Crystal record: CsAuC2 (P42/mmc)

CsAuC2 was derived from CsCuC2 (P42/mmc) by replacing Cu by Au.

Method
The geometry is from r2SCAN (our DFT code, 500 eV cutoff) under symmetry constraints. Single-point runs followed with the hybrid HSE06 (our DFT code). Values from PBEsol (our DFT code) follow a separate relaxation.

Computing times, on virtual CPUs of a shared AMD EPYC server
Method | k-points | One run
r2SCAN (our DFT code) | 6×6×3 | 33 s on 1 CPU
PBEsol (our DFT code) | 6×6×3 | 20 s on 1 CPU
r2SCAN-L (VASP) | 6×6×3 | not given
r2SCAN+SOC (our DFT code) | 6×6×3 | 42 s on 1 CPU
HSE06 (our DFT code) | 3×3×2 | 37 s on 1 CPU
One run is the wall time to compute the 8-atom cell from scratch, at fixed geometry with those k-points, plus any analysis of its bands, orbitals and charges, which differs between methods. Semilocal runs correct the energies, forces and stresses of HSE06 (our DFT code) for a coarse k-mesh, and a single run's time leaves them out.

The formation energy's elemental references include diamond-cubic C. The HSE06 k-mesh is coarse, which can put its gap about 0.05 eV off.

Structure
The crystal is tetragonal (P42/mmc). Its primitive cell in fractional coordinates:
a, b, c = 5.181, 5.181, 8.881 Å; α, β, γ = 90°, 90°, 90°
C 0.1196 0.5 0.5
C 0.8804 0.5 0.5
C 0.5 0.1196 0
C 0.5 0.8804 0
Au 0.5 0.5 0
Au 0.5 0.5 0.5
Cs 0 0 0.25
Cs 0 0 0.75

Cs has 8 C at 3.47 Å.

Properties
Property | Method and value
Band gap (eV) | r2SCAN gives 2.11, HSE06 gives 2.83, PBEsol gives 1.79
Formation energy (eV/atom) | r2SCAN gives 0.055, PBEsol gives 0.237
Volume per atom (Å³) | r2SCAN gives 29.80, PBEsol gives 29.11
Harmonic-mean electron mass (m_e) | r2SCAN gives 0.360, HSE06 gives 0.368, PBEsol gives 0.344
Harmonic-mean hole mass (m_e) | r2SCAN gives 0.78, HSE06 gives 0.79, PBEsol gives 0.77
Mean electronic permittivity | r2SCAN gives 3.63, PBEsol gives 3.96

In r2SCAN the gap is direct; the valence edge is mainly C p and Au d; the conduction edge is mainly C p and Au p. All-electron PBEsol in the program Elk has no result, as it failed a test of convergence.

Stability
At 0 K, r2SCAN finds a vibration that is very soft or unstable. In r2SCAN it is unstable against its elements.